Relaxed structures: ScPO4

In ScPO4, every P atom was replaced by N, As or Sb. Each began in the structure of ScPO4, and the atoms and the lattice relaxed within its symmetry.

ScNO4 (I41/amd), relaxed in LDA (CP2K):
{"group": "I4_1/amd", "origin": 2, "cell": {"a": 6.411, "c": 5.312}, "sites": [["N", "4a", 0, 0.25, 0.875], ["O", "16h", 0, 0.083, 0.715], ["Sc", "4b", 0, 0.25, 0.375]]}

ScSbO4 (I41/amd), relaxed in LDA (CP2K):
{"group": "I4_1/amd", "origin": 2, "cell": {"a": 6.777, "c": 6.582}, "sites": [["O", "16h", 0, 0.0562, 0.6703], ["Sb", "4a", 0, 0.25, 0.875], ["Sc", "4b", 0, 0.25, 0.375]]}

ScSbO4 (I41/amd), held on the lattice of ScPO4, relaxed in PBEsol (VASP):
{"group": "I4_1/amd", "origin": 2, "cell": {"a": 6.585, "c": 5.787}, "sites": [["O", "16h", 0, 0.0432, 0.6744], ["Sb", "4a", 0, 0.25, 0.875], ["Sc", "4b", 0, 0.25, 0.375]]}

ScSbO4 (I41/amd), held on the lattice of ScPO4, relaxed in LDA (CP2K):
{"group": "I4_1/amd", "origin": 2, "cell": {"a": 6.51, "c": 5.738}, "sites": [["O", "16h", 0, 0.0453, 0.6722], ["Sb", "4a", 0, 0.25, 0.875], ["Sc", "4b", 0, 0.25, 0.375]]}
